Relaxed structures: HgTe

In HgTe, one Hg atom in 12 was replaced by V, In or Sb. All runs used one cell of 24 atoms, in which the atoms and the lattice relaxed.

HgTe (P3121), relaxed in PBE (Quantum ESPRESSO):
{"group": "P3_121", "cell": {"a": 4.739, "c": 10.418}, "sites": [["Hg", "3a", 0, 0.6867, "2/3"], ["Te", "3b", 0, 0.5138, "1/6"]]}

V substituting for Hg in HgTe (P3121), 1 in 12, spin-polarized, relaxed in PBE (Quantum ESPRESSO) (doubtful):
24
Lattice="9.1263 0.3022 -0.4406 -4.3014 8.0547 0.4406 -0.4879 0.2817 10.6572" pbc="T T T"
V 0.499 0.865 0
Hg 5.197 1.772 0.01
Hg 3.209 5.558 0
Te 7.84 2.37 1.306
Te 2.709 1.979 1.379
Te -3.238 6.242 1.734
Te 1.217 6.262 1.798
Hg 7.386 0.591 3.311
Hg 5.362 4.84 3.42
Hg 0.896 4.175 3.532
Hg -1.382 8.22 3.871
Te 5.354 2.536 4.985
Te 0.892 2.108 5.329
Te 3.377 6.412 5.329
Te -0.968 6.187 5.672
Hg 7.322 3.195 6.787
Hg 2.68 3.145 7.125
Hg 1.023 7.345 7.238
Hg -3.669 6.974 7.346
Te 6.537 0.598 8.923
Te 4.326 4.466 8.86
Te -0.128 3.617 9.278
Te -2.355 8.256 9.351
Hg -1.552 5.668 10.647

In substituting for Hg in HgTe (P3121), 1 in 12, relaxed in PBE (Quantum ESPRESSO) (doubtful):
24
Lattice="9.2224 0.1424 -0.1035 -4.4879 8.0581 0.1035 -0.1121 0.0647 10.5981" pbc="T T T"
In 0.97 1.68 0
Hg 3.114 5.393 0
Hg -1.366 5.414 0.116
Te 3.335 2.162 1.727
Te 7.941 2.233 1.651
Te 5.732 6.271 1.689
Te 1.139 6.196 1.794
Hg -1.646 8.045 3.539
Hg 3.212 8.185 3.512
Hg 0.765 4.14 3.619
Hg 5.556 4.291 3.608
Te 5.669 2.049 5.219
Te 1.052 1.951 5.299
Te 3.444 6.094 5.299
Te -1.172 5.999 5.379
Hg 3.091 2.797 6.979
Hg 0.825 7.022 6.99
Hg 7.678 2.662 7.059
Hg 5.37 6.939 7.086
Te 4.684 4.149 8.804
Te 0.093 4.034 8.871
Te -2.149 8.059 8.947
Te 2.453 8.165 8.909
Hg 5.26 1.589 10.482

Sb substituting for Hg in HgTe (P3121), 1 in 12, relaxed in PBE (Quantum ESPRESSO):
24
Lattice="9.1857 0.158 -0.2745 -4.456 8.034 0.2745 -0.3002 0.1733 10.677" pbc="T T T"
Sb 0.726 1.258 0
Hg 3.102 5.373 0
Hg -1.371 5.585 0.166
Te 3.157 2.018 1.507
Te 5.624 6.352 1.637
Te 7.756 2.443 1.693
Te 1.137 6.208 1.773
Hg 7.622 0.206 3.264
Hg 2.786 0.127 3.562
Hg 5.438 4.359 3.567
Hg 0.685 4.247 3.671
Te 5.44 2.116 5.206
Te 0.979 2.043 5.339
Te 3.36 6.166 5.339
Te -1.188 5.943 5.471
Hg 3.035 2.89 7.006
Hg -1.583 2.65 7.115
Hg 0.755 7.062 7.11
Hg -3.933 6.877 7.413
Te 4.508 4.262 8.904
Te -2.063 8.112 8.984
Te 2.389 8.22 9.04
Te -0.131 3.916 9.17
Hg 5.222 1.779 10.511
